Relaxed structures: Cu4MnSe4

Hydrostatic pressure was applied to Cu4MnSe4. The atoms and the lattice relaxed at each pressure.

Cu4MnSe4 (I-42m), spin-polarized, relaxed in N12 (VASP):
{"group": "I-42m", "cell": {"a": 5.517, "c": 11.116}, "sites": [["Cu", "4c", 0, 0.5, 0], ["Cu", "4e", 0, 0, 0.2433], ["Mn", "2a", 0, 0, 0], ["Se", "8i", 0.2499, 0.2499, 0.1237]]}

Cu4MnSe4 (I-42m), spin-polarized, relaxed in HSE06 (our DFT code):
{"group": "I-42m", "cell": {"a": 5.63, "c": 11.362}, "sites": [["Cu", "4c", 0, 0.5, 0], ["Cu", "4e", 0, 0, 0.2435], ["Mn", "2a", 0, 0, 0], ["Se", "8i", 0.245, 0.245, 0.6259]]}

Cu4MnSe4 (I-42m), at 4 GPa, spin-polarized, relaxed in r2SCAN (our DFT code):
{"group": "I-42m", "cell": {"a": 5.464, "c": 11.1}, "sites": [["Cu", "4c", 0, 0.5, 0], ["Cu", "4e", 0, 0, 0.2405], ["Mn", "2a", 0, 0, 0], ["Se", "8i", 0.2407, 0.2407, 0.6268]]}

Cu4MnSe4 (I-42m), at 4 GPa, spin-polarized, relaxed in PBEsol (our DFT code):
{"group": "I-42m", "cell": {"a": 5.394, "c": 10.97}, "sites": [["Cu", "4c", 0, 0.5, 0], ["Cu", "4e", 0, 0, 0.2405], ["Mn", "2a", 0, 0, 0], ["Se", "8i", 0.242, 0.242, 0.6259]]}

Cu4MnSe4 (I-42m), at 4 GPa, spin-polarized, relaxed in N12 (VASP):
{"group": "I-42m", "cell": {"a": 5.415, "c": 10.951}, "sites": [["Cu", "4c", 0, 0.5, 0], ["Cu", "4e", 0, 0, 0.2434], ["Mn", "2a", 0, 0, 0], ["Se", "8i", 0.247, 0.247, 0.6247]]}

Cu4MnSe4 (I-42m), at 4 GPa, spin-polarized, relaxed in HSE06 (our DFT code):
{"group": "I-42m", "cell": {"a": 5.507, "c": 11.195}, "sites": [["Cu", "4c", 0, 0.5, 0], ["Cu", "4e", 0, 0, 0.2413], ["Mn", "2a", 0, 0, 0], ["Se", "8i", 0.241, 0.241, 0.6267]]}

Cu4MnSe4 (I-42m), at 8 GPa, spin-polarized, relaxed in r2SCAN (our DFT code):
{"group": "I-42m", "cell": {"a": 5.377, "c": 10.99}, "sites": [["Cu", "4c", 0, 0.5, 0], ["Cu", "4e", 0, 0, 0.2386], ["Mn", "2a", 0, 0, 0], ["Se", "8i", 0.2381, 0.2381, 0.6272]]}

Cu4MnSe4 (I-42m), at 8 GPa, spin-polarized, relaxed in PBEsol (our DFT code):
{"group": "I-42m", "cell": {"a": 5.313, "c": 10.878}, "sites": [["Cu", "4c", 0, 0.5, 0], ["Cu", "4e", 0, 0, 0.239], ["Mn", "2a", 0, 0, 0], ["Se", "8i", 0.2395, 0.2395, 0.6263]]}

Cu4MnSe4 (I-42m), at 8 GPa, spin-polarized, relaxed in N12 (VASP):
{"group": "I-42m", "cell": {"a": 5.332, "c": 10.839}, "sites": [["Cu", "4c", 0, 0.5, 0], ["Cu", "4e", 0, 0, 0.2425], ["Mn", "2a", 0, 0, 0], ["Se", "8i", 0.2445, 0.2445, 0.6253]]}

Cu4MnSe4 (I-42m), at 8 GPa, spin-polarized, relaxed in HSE06 (our DFT code):
{"group": "I-42m", "cell": {"a": 5.41, "c": 11.078}, "sites": [["Cu", "4c", 0, 0.5, 0], ["Cu", "4e", 0, 0, 0.2389], ["Mn", "2a", 0, 0, 0], ["Se", "8i", 0.2378, 0.2378, 0.6272]]}

Cu4MnSe4 (I-42m), at 16 GPa, spin-polarized, relaxed in r2SCAN (our DFT code):
{"group": "I-42m", "cell": {"a": 5.237, "c": 10.841}, "sites": [["Cu", "4c", 0, 0.5, 0], ["Cu", "4e", 0, 0, 0.2351], ["Mn", "2a", 0, 0, 0], ["Se", "8i", 0.2337, 0.2337, 0.6277]]}

Cu4MnSe4 (I-42m), at 16 GPa, spin-polarized, relaxed in PBEsol (our DFT code):
{"group": "I-42m", "cell": {"a": 5.179, "c": 10.753}, "sites": [["Cu", "4c", 0, 0.5, 0], ["Cu", "4e", 0, 0, 0.2356], ["Mn", "2a", 0, 0, 0], ["Se", "8i", 0.2349, 0.2349, 0.6268]]}

Cu4MnSe4 (I-42m), at 16 GPa, spin-polarized, relaxed in N12 (VASP):
{"group": "I-42m", "cell": {"a": 5.196, "c": 10.704}, "sites": [["Cu", "4c", 0, 0.5, 0], ["Cu", "4e", 0, 0, 0.2395], ["Mn", "2a", 0, 0, 0], ["Se", "8i", 0.2398, 0.2398, 0.6259]]}

Cu4MnSe4 (I-42m), at 16 GPa, spin-polarized, relaxed in HSE06 (our DFT code):
{"group": "I-42m", "cell": {"a": 5.254, "c": 10.929}, "sites": [["Cu", "4c", 0, 0.5, 0], ["Cu", "4e", 0, 0, 0.2345], ["Mn", "2a", 0, 0, 0], ["Se", "8i", 0.2324, 0.2324, 0.6277]]}
